Relaxed structures: TiO

In TiO, every Ti atom was replaced by V, Cr, Sn or Hf. Each began in the structure of TiO, and the atoms and the lattice relaxed within its symmetry.

VO (P-62m), spin-polarized, relaxed in PBEsol (our DFT code) (doubtful):
{"group": "P-62m", "cell": {"a": 4.783, "c": 2.86}, "sites": [["O", "3f", 0, 0.3911, 0], ["V", "1a", 0, 0, 0], ["V", "2d", "1/3", "2/3", 0.5]]}

VO (P-62m), spin-polarized, relaxed in LDA (VASP) (doubtful):
{"group": "P-62m", "cell": {"a": 4.76, "c": 2.819}, "sites": [["O", "3f", 0, 0.3912, 0], ["V", "1a", 0, 0, 0], ["V", "2d", "1/3", "2/3", 0.5]]}

CrO (P-62m), spin-polarized, not the ground state, unstable to distortion according to a learned potential, relaxed in r2SCAN (our DFT code):
{"group": "P-62m", "cell": {"a": 5.14, "c": 2.875}, "sites": [["Cr", "1a", 0, 0, 0], ["Cr", "2d", "1/3", "2/3", 0.5], ["O", "3f", 0, 0.3841, 0]]}

CrO (P-62m), spin-polarized, not the ground state, unstable to distortion according to a learned potential, relaxed in PBEsol (our DFT code) (doubtful):
{"group": "P-62m", "cell": {"a": 4.871, "c": 2.772}, "sites": [["Cr", "1a", 0, 0, 0], ["Cr", "2d", "1/3", "2/3", 0.5], ["O", "3f", 0, 0.3814, 0]]}

CrO (P-62m), spin-polarized, not the ground state, unstable to distortion according to a learned potential, relaxed in LDA (VASP) (doubtful):
{"group": "P-62m", "cell": {"a": 4.847, "c": 2.729}, "sites": [["Cr", "1a", 0, 0, 0], ["Cr", "2d", "1/3", "2/3", 0.5], ["O", "3f", 0, 0.3827, 0]]}

SnO (P-62m), unstable to distortion according to a learned potential, relaxed in r2SCAN (our DFT code):
{"group": "P-62m", "cell": {"a": 5.946, "c": 3.277}, "sites": [["O", "3f", 0, 0.3635, 0], ["Sn", "1a", 0, 0, 0], ["Sn", "2d", "1/3", "2/3", 0.5]]}

SnO (P-62m), unstable to distortion according to a learned potential, relaxed in PBEsol (our DFT code):
{"group": "P-62m", "cell": {"a": 5.914, "c": 3.261}, "sites": [["O", "3f", 0, 0.3687, 0], ["Sn", "1a", 0, 0, 0], ["Sn", "2d", "1/3", "2/3", 0.5]]}

SnO (P-62m), unstable to distortion according to a learned potential, relaxed in LDA (VASP):
{"group": "P-62m", "cell": {"a": 5.848, "c": 3.23}, "sites": [["O", "3f", 0, 0.3722, 0], ["Sn", "1a", 0, 0, 0], ["Sn", "2d", "1/3", "2/3", 0.5]]}

HfO (P-62m), relaxed in r2SCAN (our DFT code):
{"group": "P-62m", "cell": {"a": 5.209, "c": 3.176}, "sites": [["Hf", "1a", 0, 0, 0], ["Hf", "2d", "1/3", "2/3", 0.5], ["O", "3f", 0, 0.4073, 0]]}

HfO (P-62m), relaxed in PBEsol (our DFT code):
{"group": "P-62m", "cell": {"a": 5.185, "c": 3.156}, "sites": [["Hf", "1a", 0, 0, 0], ["Hf", "2d", "1/3", "2/3", 0.5], ["O", "3f", 0, 0.4083, 0]]}

HfO (P-62m), relaxed in LDA (VASP):
{"group": "P-62m", "cell": {"a": 5.134, "c": 3.114}, "sites": [["Hf", "1a", 0, 0, 0], ["Hf", "2d", "1/3", "2/3", 0.5], ["O", "3f", 0, 0.4086, 0]]}

VO (P-62m), held on the lattice of TiO, spin-polarized, relaxed in r2SCAN (our DFT code) (doubtful):
{"group": "P-62m", "cell": {"a": 4.979, "c": 2.867}, "sites": [["O", "3f", 0, 0.3928, 0], ["V", "1a", 0, 0, 0], ["V", "2d", "1/3", "2/3", 0.5]]}

VO (P-62m), held on the lattice of TiO, spin-polarized, relaxed in PBEsol (our DFT code) (doubtful):
{"group": "P-62m", "cell": {"a": 4.958, "c": 2.837}, "sites": [["O", "3f", 0, 0.3852, 0], ["V", "1a", 0, 0, 0], ["V", "2d", "1/3", "2/3", 0.5]]}

VO (P-62m), held on the lattice of TiO, spin-polarized, relaxed in LDA (VASP):
{"group": "P-62m", "cell": {"a": 4.93, "c": 2.81}, "sites": [["O", "3f", 0, 0.3857, 0], ["V", "1a", 0, 0, 0], ["V", "2d", "1/3", "2/3", 0.5]]}
